Relaxed structures: TaZn2Al5

In TaZn2Al5, one Ta atom in 4 was replaced by V or Hf. All runs used one cell of 32 atoms, in which the atoms and the lattice relaxed.

V substituting for Ta in TaZn2Al5 (C2/m), 1 in 4, relaxed in r2SCAN:
{"group": "C2/m", "cell": {"a": 11.077, "b": 10.82, "c": 9.111, "beta": 113.64}, "sites": [["Al", "4g", 0, 0.2459, 0], ["Al", "4i", 0.2465, 0, 0.9994], ["Al", "8j", 0.0451, 0.1231, 0.7538], ["Al", "8j", 0.046, 0.3754, 0.7516], ["Al", "8j", 0.202, 0.1244, 0.246], ["Al", "8j", 0.2045, 0.3737, 0.2492], ["Ta", "2b", 0, 0.5, 0], ["Ta", "4e", 0.25, 0.25, 0], ["V", "2a", 0, 0, 0], ["Zn", "4i", 0.12, 0.5, 0.521], ["Zn", "4i", 0.12, 0, 0.5181], ["Zn", "8j", 0.1301, 0.2494, 0.4797]]}

V substituting for Ta in TaZn2Al5 (C2/m), 1 in 4, relaxed in PBEsol:
{"group": "C2/m", "cell": {"a": 10.962, "b": 10.851, "c": 9.066, "beta": 112.88}, "sites": [["Al", "4g", 0, 0.246, 0], ["Al", "4i", 0.2461, 0, 0.9993], ["Al", "8j", 0.0472, 0.1232, 0.7528], ["Al", "8j", 0.048, 0.3753, 0.7505], ["Al", "8j", 0.2001, 0.1243, 0.2467], ["Al", "8j", 0.2026, 0.3739, 0.2503], ["Ta", "2b", 0, 0.5, 0], ["Ta", "4e", 0.25, 0.25, 0], ["V", "2a", 0, 0, 0], ["Zn", "4i", 0.122, 0.5, 0.5189], ["Zn", "4i", 0.1221, 0, 0.5154], ["Zn", "8j", 0.128, 0.2495, 0.4823]]}

Hf substituting for Ta in TaZn2Al5 (C2/m), 1 in 4, relaxed in r2SCAN:
{"group": "C2/m", "cell": {"a": 11.188, "b": 10.883, "c": 9.192, "beta": 113.92}, "sites": [["Al", "4g", 0, 0.2524, 0], ["Al", "4i", 0.2476, 0.5, 0.9995], ["Al", "8j", 0.0444, 0.3762, 0.7509], ["Al", "8j", 0.0447, 0.1254, 0.7496], ["Al", "8j", 0.2047, 0.3748, 0.2482], ["Al", "8j", 0.207, 0.127, 0.2506], ["Hf", "2a", 0, 0, 0], ["Ta", "2b", 0, 0.5, 0], ["Ta", "4e", 0.25, 0.25, 0], ["Zn", "4i", 0.1183, 0.5, 0.5228], ["Zn", "4i", 0.1185, 0, 0.5229], ["Zn", "8j", 0.1312, 0.2515, 0.48]]}

Hf substituting for Ta in TaZn2Al5 (C2/m), 1 in 4, relaxed in PBEsol:
{"group": "C2/m", "cell": {"a": 11.041, "b": 10.916, "c": 9.131, "beta": 112.88}, "sites": [["Al", "4g", 0, 0.2524, 0], ["Al", "4i", 0.2475, 0.5, 0.9996], ["Al", "8j", 0.0471, 0.376, 0.7498], ["Al", "8j", 0.0475, 0.1256, 0.7486], ["Al", "8j", 0.2021, 0.375, 0.2493], ["Al", "8j", 0.2041, 0.1269, 0.2518], ["Hf", "2a", 0, 0, 0], ["Ta", "2b", 0, 0.5, 0], ["Ta", "4e", 0.25, 0.25, 0], ["Zn", "4i", 0.1211, 0.5, 0.5197], ["Zn", "4i", 0.1213, 0, 0.5198], ["Zn", "8j", 0.1285, 0.2512, 0.4832]]}
